Relaxed structures: IrPt2CuAl8

One point defect at a time was put into IrPt2CuAl8: Al vacancy (next to 11 Al, 1 Cu, 1 Ir and 2 Pt); Cu-on-Al antisite (next to 11 Al, 2 Cu and 2 Pt); Cu-on-Pt antisite (next to 8 Al and 2 Ir). The perfect cell has 36 atoms. Its lattice was held, and the atoms relaxed.

A neutral Al vacancy (next to 11 Al, 1 Cu, 1 Ir and 2 Pt) in IrPt2CuAl8 (C222), 36-atom cell, relaxed in r2SCAN:
35
Lattice="0 8.3885 0 0 0 8.542 7.8715 -4.1943 0" pbc="T T T"
Pt 7.869 4.135 0.01
Cu 2.621 0.005 0.138
Pt 5.265 -0.039 0.111
Al 6.64 -2.114 0.725
Al 3.959 2.086 0.731
Al 1.269 6.233 0.75
Al 3.959 -0.937 2.09
Al 6.666 0.699 2.143
Al 1.147 0.796 2.147
Al 3.897 4.696 2.146
Al 6.566 3.501 2.17
Al 1.308 3.555 2.18
Al 6.646 -2.114 3.548
Al 3.958 2.12 3.537
Al 1.266 6.238 3.551
Pt 2.635 0.021 4.053
Ir 5.252 -0.016 4.069
Ir 2.62 4.181 4.309
Pt 5.25 4.268 4.308
Ir 0.014 8.33 4.3
Pt 7.868 -0.083 4.473
Al 6.51 2.066 4.932
Al 3.888 -1.99 4.997
Al 1.394 2.041 5.029
Al 1.565 -0.421 6.377
Al 6.143 -0.286 6.352
Al 3.931 3.79 6.406
Al 6.637 4.453 6.412
Al 1.357 4.952 6.42
Al 3.863 -1.998 7.792
Al 6.521 2.047 7.836
Al 1.365 2.034 7.852
Cu 0.003 4.134 8.444
Pt 2.618 4.17 8.505
Cu 5.244 4.221 8.524

A neutral Al vacancy (next to 11 Al, 1 Cu, 1 Ir and 2 Pt) in IrPt2CuAl8 (C222), 36-atom cell, relaxed in PBEsol:
35
Lattice="0 8.4179 0 0 0 8.5198 7.8517 -4.209 0" pbc="T T T"
Cu 2.613 0.007 0.054
Pt 5.242 0.007 0.07
Al 6.552 -2.119 0.725
Al 3.918 2.09 0.723
Al 1.303 6.292 0.76
Al 3.943 -0.841 2.104
Al 1.227 0.737 2.149
Al 6.596 0.696 2.136
Al 1.358 3.496 2.164
Al 6.552 3.505 2.153
Al 3.9 4.838 2.151
Al 6.566 -2.124 3.5
Al 3.932 2.113 3.539
Al 1.305 6.291 3.531
Ir 5.235 -0.002 4.115
Pt 2.64 0.017 4.181
Pt 0.007 4.152 4.339
Ir 2.624 4.203 4.298
Pt 5.243 4.215 4.308
Ir 0.005 8.385 4.267
Al 3.926 -2.039 5.004
Al 1.338 2.063 5.033
Al 6.531 2.07 4.973
Al 6.301 -0.607 6.348
Al 6.62 -3.476 6.379
Al 1.384 -0.632 6.363
Al 3.925 3.657 6.393
Al 1.32 4.969 6.389
Al 3.902 -2.034 7.778
Al 1.298 2.074 7.805
Al 6.522 2.071 7.756
Cu 0.005 4.18 8.506
Pt 2.615 4.197 8.488
Cu 5.232 4.206 8.5
Pt 7.839 4.165 8.516

A neutral Cu-on-Al antisite (next to 11 Al, 2 Cu and 2 Pt) in IrPt2CuAl8 (C222), 36-atom cell, relaxed in r2SCAN:
36
Lattice="0 8.3885 0 0 0 8.542 7.8715 -4.1943 0" pbc="T T T"
Pt 5.248 0 0.037
Cu 1.312 2.097 0.251
Al 6.597 -2.124 0.519
Al 3.898 2.124 0.519
Al 1.312 6.291 0.794
Al 4.005 -0.772 2.145
Al 1.286 0.424 2.104
Al 6.49 0.772 2.145
Al 1.337 3.771 2.104
Al 6.525 3.515 2.166
Al 3.97 4.873 2.166
Al 6.447 -2.125 3.498
Al 4.049 2.125 3.498
Al 1.312 6.291 3.565
Ir 7.863 -4.147 4.243
Pt 7.858 -0.066 4.222
Pt 2.637 0.066 4.222
Ir 2.632 4.147 4.243
Ir 5.248 0 4.253
Pt 5.248 4.194 4.434
Al 1.312 2.097 4.786
Al 6.616 2.082 5.018
Al 3.88 6.307 5.018
Al 1.335 4.911 6.347
Al 1.288 7.671 6.347
Al 6.645 -3.439 6.417
Al 6.522 -0.636 6.387
Al 3.973 0.636 6.387
Al 3.851 3.439 6.417
Al 3.958 -2.065 7.764
Al 6.537 2.065 7.764
Cu 2.613 -0.003 8.5
Pt 7.85 4.076 8.493
Cu 0.01 4.197 8.5
Cu 5.248 4.194 8.529
Pt 2.645 4.313 8.493

A neutral Cu-on-Al antisite (next to 11 Al, 2 Cu and 2 Pt) in IrPt2CuAl8 (C222), 36-atom cell, relaxed in PBEsol:
36
Lattice="0 8.4179 0 0 0 8.5198 7.8517 -4.209 0" pbc="T T T"
Pt 5.234 0 0.014
Cu 1.309 2.104 0.036
Cu 5.234 4.209 -0.001
Al 6.594 -2.119 0.621
Al 3.875 2.119 0.621
Al 1.309 6.313 0.789
Al 3.968 -0.748 2.133
Al 1.271 0.617 2.101
Al 6.501 0.748 2.133
Al 1.347 3.592 2.101
Al 6.549 3.486 2.155
Al 3.919 4.931 2.155
Al 6.481 -2.118 3.461
Al 3.988 2.118 3.461
Al 1.309 6.313 3.532
Ir 0.001 0.039 4.245
Pt 2.621 0.049 4.229
Ir 5.234 0 4.238
Pt 7.848 -0.049 4.229
Ir 2.617 4.17 4.245
Pt 5.234 4.209 4.331
Al 1.309 2.104 4.945
Al 6.57 2.096 4.994
Al 3.899 6.322 4.994
Al 6.608 -3.459 6.388
Al 6.504 -0.693 6.363
Al 3.965 0.693 6.363
Al 3.861 3.459 6.388
Al 1.337 4.935 6.352
Al 1.281 7.692 6.352
Al 3.956 -2.08 7.732
Al 6.513 2.08 7.732
Cu 2.606 -0.016 8.476
Pt 7.823 4.104 8.486
Cu 0.011 4.225 8.476
Pt 2.646 4.314 8.486

A neutral Cu-on-Pt antisite (next to 8 Al and 2 Ir) in IrPt2CuAl8 (C222), 36-atom cell, relaxed in r2SCAN:
{"group": "C222", "cell": {"a": 8.389, "b": 15.743, "c": 8.542}, "sites": [["Al", "4k", 0.25, 0.25, 0.0919], ["Al", "4k", 0.25, 0.25, 0.4147], ["Al", "8l", 0.0817, 0.0832, 0.2479], ["Al", "8l", 0.0836, 0.2451, 0.7448], ["Al", "8l", 0.0849, 0.4187, 0.2534], ["Al", "8l", 0.2466, 0.0815, 0.9161], ["Al", "8l", 0.2474, 0.4168, 0.5908], ["Cu", "2a", 0, 0, 0], ["Cu", "2d", 0, 0, 0.5], ["Cu", "4g", 0, 0.3353, 0], ["Ir", "2c", 0, 0.5, 0.5], ["Ir", "4h", 0, 0.1579, 0.5], ["Pt", "2b", 0, 0.5, 0], ["Pt", "4g", 0, 0.1705, 0], ["Pt", "4h", 0, 0.3301, 0.5]]}

A neutral Cu-on-Pt antisite (next to 8 Al and 2 Ir) in IrPt2CuAl8 (C222), 36-atom cell, relaxed in PBEsol:
{"group": "C222", "cell": {"a": 8.418, "b": 15.703, "c": 8.52}, "sites": [["Al", "4k", 0.25, 0.25, 0.0911], ["Al", "4k", 0.25, 0.25, 0.4128], ["Al", "8l", 0.0847, 0.0836, 0.2481], ["Al", "8l", 0.0865, 0.2451, 0.7452], ["Al", "8l", 0.0872, 0.4186, 0.2534], ["Al", "8l", 0.2469, 0.0816, 0.914], ["Al", "8l", 0.2474, 0.4166, 0.5903], ["Cu", "2a", 0, 0, 0], ["Cu", "2d", 0, 0, 0.5], ["Cu", "4g", 0, 0.3353, 0], ["Ir", "2c", 0, 0.5, 0.5], ["Ir", "4h", 0, 0.1581, 0.5], ["Pt", "2b", 0, 0.5, 0], ["Pt", "4g", 0, 0.1702, 0], ["Pt", "4h", 0, 0.3299, 0.5]]}
